Relaxed structures: In2GaAlN4

In In2GaAlN4, every N atom was replaced by P, As or Sb. Each began in the structure of In2GaAlN4, and the atoms and the lattice relaxed within its symmetry.

In2GaAlN4 (R3m), relaxed in PBE+D3(BJ) (CP2K):
{"group": "R3m", "cell": {"a": 3.348, "c": 33.221}, "sites": [["Al", "3a", 0, 0, 0.2541], ["Ga", "3a", 0, 0, 0.9961], ["In", "3a", 0, 0, 0.5049], ["In", "3a", 0, 0, 0.7469], ["N", "3a", 0, 0, 0.0543], ["N", "3a", 0, 0, 0.3106], ["N", "3a", 0, 0, 0.5713], ["N", "3a", 0, 0, 0.8118]]}

In2GaAlP4 (R3m), relaxed in PBEsol (VASP):
{"group": "R3m", "cell": {"a": 4.005, "c": 39.337}, "sites": [["Al", "3a", 0, 0, 0.2523], ["Ga", "3a", 0, 0, 0.9977], ["In", "3a", 0, 0, 0.5027], ["In", "3a", 0, 0, 0.7478], ["P", "3a", 0, 0, 0.0574], ["P", "3a", 0, 0, 0.3125], ["P", "3a", 0, 0, 0.5675], ["P", "3a", 0, 0, 0.8121]]}

In2GaAlAs4 (R3m), relaxed in PBEsol (VASP):
{"group": "R3m", "cell": {"a": 4.16, "c": 40.819}, "sites": [["Al", "3a", 0, 0, 0.2521], ["As", "3a", 0, 0, 0.0577], ["As", "3a", 0, 0, 0.3125], ["As", "3a", 0, 0, 0.5673], ["As", "3a", 0, 0, 0.8121], ["Ga", "3a", 0, 0, 0.9977], ["In", "3a", 0, 0, 0.5026], ["In", "3a", 0, 0, 0.7479]]}

In2GaAlAs4 (R3m), relaxed in PBE+D3(BJ) (CP2K):
{"group": "R3m", "cell": {"a": 4.176, "c": 41.041}, "sites": [["Al", "3a", 0, 0, 0.2522], ["As", "3a", 0, 0, 0.0575], ["As", "3a", 0, 0, 0.3122], ["As", "3a", 0, 0, 0.5676], ["As", "3a", 0, 0, 0.8121], ["Ga", "3a", 0, 0, 0.9976], ["In", "3a", 0, 0, 0.5029], ["In", "3a", 0, 0, 0.7479]]}

In2GaAlSb4 (R3m), relaxed in PBEsol (VASP):
{"group": "R3m", "cell": {"a": 4.479, "c": 43.882}, "sites": [["Al", "3a", 0, 0, 0.7482], ["Ga", "3a", 0, 0, 0.002], ["In", "3a", 0, 0, 0.2518], ["In", "3a", 0, 0, 0.4979], ["Sb", "3a", 0, 0, 0.1878], ["Sb", "3a", 0, 0, 0.4335], ["Sb", "3a", 0, 0, 0.6872], ["Sb", "3a", 0, 0, 0.9416]]}

In2GaAlSb4 (R3m), relaxed in PBE+D3(BJ) (CP2K):
{"group": "R3m", "cell": {"a": 4.502, "c": 44.179}, "sites": [["Al", "3a", 0, 0, 0.7481], ["Ga", "3a", 0, 0, 0.0021], ["In", "3a", 0, 0, 0.2518], ["In", "3a", 0, 0, 0.4976], ["Sb", "3a", 0, 0, 0.1878], ["Sb", "3a", 0, 0, 0.4332], ["Sb", "3a", 0, 0, 0.6875], ["Sb", "3a", 0, 0, 0.9418]]}
